Crystal record: PdCoNi2Ge2 (P-6m2)

The starting structure is that of Ni2Ge (P6_3/mmc), with 1/4 of the Ni replaced by Pd and 1/4 of the Ni replaced by Co in one ordered arrangement.

r2SCAN: meta-GGA DFT (our DFT code), gave the structure
HSE06: hybrid DFT (our DFT code), relaxed for itself
PBEsol: plane-wave DFT (VASP), relaxed for itself
RPA@r2SCAN: random-phase approximation (VASP), at the r2SCAN geometry

Computing times, on virtual CPUs of a shared AMD EPYC server
Method | k-points | One run
r2SCAN (our DFT code) | 10×10×7 | 54 s on 1 CPU
r2SCAN (VASP) | 10×10×7 | not given
PBEsol (VASP) | 10×10×7 | not given
MS-B86bl (VASP) | 10×10×7 | not given
r2SCAN (our DFT code, second run) | 10×10×7 | 32 s on 1 CPU
HSE06 (our DFT code) | 8×8×6 | 58 s on 4 CPUs
RPA@r2SCAN (VASP) | n/a | not given
One run is the wall time to compute the 6-atom cell from scratch, at fixed geometry with those k-points, plus any analysis of its bands, orbitals and charges, which differs between methods. The RPA's time for a cell covers about twenty starts of its program, on the primitive cell and several k-meshes, which count as one run.

A machine-learned potential finds that this structure, once disturbed, distorts and gains at least 63 meV per atom. The properties listed below are for a state with no moment on Co or Ni. The RPA's numerical error is about 5 meV per atom in a crystal with a clear gap and 15 in one without, or at times three times that, so it doesn't resolve smaller differences. Its formation energies count from magnetic elements whose own energies can be 0.1 to 0.2 eV per atom off. HSE06 tends to make a metal's bands too wide and its moments too large, so a GGA is often nearer to measurement. The density of states is a broadened average over interpolated bands, and can be 20% or more from the value at the Fermi level itself.

Hexagonal, P-6m2 (No. 187), with a = 4.093 Å, c = 5.146 Å
Co 1d (1/3, 2/3, 1/2)
Ni 2g (0, 0, 0.259)
Ge 1f (2/3, 1/3, 1/2), 1c (1/3, 2/3, 0)
Pd 1e (2/3, 1/3, 0)

Method | Formation energy (eV/atom) | Volume per atom (Å³) | Density of states at E_F (states/eV per atom)
r2SCAN | −0.078 | 12.44 | 0.71
HSE06 | −0.098 | 12.35 | 0.44
PBEsol | −0.231 | 12.32 | 0.73
RPA@r2SCAN | −0.135 | n/a | n/a

It has no band gap in r2SCAN, and the states at the Fermi level are mainly Ni d and Co d. It has none in HSE06 either.

At 0 K, the machine-learned potential PET-OMat-S finds it unstable against strain.